Orthorhombic Ca3LaS4 from first principles

Ca3LaS4 was built from Sr3LaSe4 (Cmmm) by replacing Sr by Ca, then replacing Se by S.

Method
r2SCAN: meta-GGA DFT (VASP), gave the structure
PBEsol: plane-wave DFT (VASP), relaxed for itself
PET-OMAD-S: machine-learned potential, relaxed for itself

Computing times, on virtual CPUs of a shared Intel Xeon server
Method | k-points | One run
r2SCAN (VASP) | 6×6×9 | not given
r2SCAN (GPAW) | 6×6×9 | 6.6 min on 8 CPUs
PBEsol (VASP) | 6×6×9 | not given
r2SCAN-L (VASP) | 6×6×9 | not given
LAK (VASP) | 6×6×9 | not given
PET-OMAD-S | n/a | under 1 s on 1 CPU
One run is the wall time to compute the 8-atom cell from scratch, at fixed geometry with those k-points, plus any analysis of its bands, orbitals and charges, which differs between methods.

The formation energy's elemental references include the S8 molecule. The density of states is a broadened average over interpolated bands, and can be 20% or more from the value at the Fermi level itself.

Structure
The crystal is orthorhombic (Cmmm). Its primitive cell in POSCAR format:
Ca3LaS4
1.0
-5.7544 4.0751 0
5.7544 4.0751 0
0 0 -4.0522
S Ca La
4 3 1
Direct
0.243 0.243 0.5
0.757 0.757 0.5
0.7524 0.2476 0
0.2476 0.7524 0
0 0 0
0 0.5 0.5
0.5 0 0.5
0.5 0.5 0

Stability
At 0 K, PET-OMAD-S finds no imaginary vibration in a supercell of 64 atoms.

Properties
Property | r2SCAN | PBEsol | PET-OMAD-S
Formation energy (eV/atom) | −2.411 | −2.177 | −2.154
Volume per atom (Å³) | 23.76 | 22.90 | 22.85
Bulk modulus (GPa) | n/a | n/a | 68
Density of states at E_F (states/eV per atom) | 0.25 | 0.24 | n/a

It has no band gap in r2SCAN, and the states at the Fermi level are mainly La d and Ca d.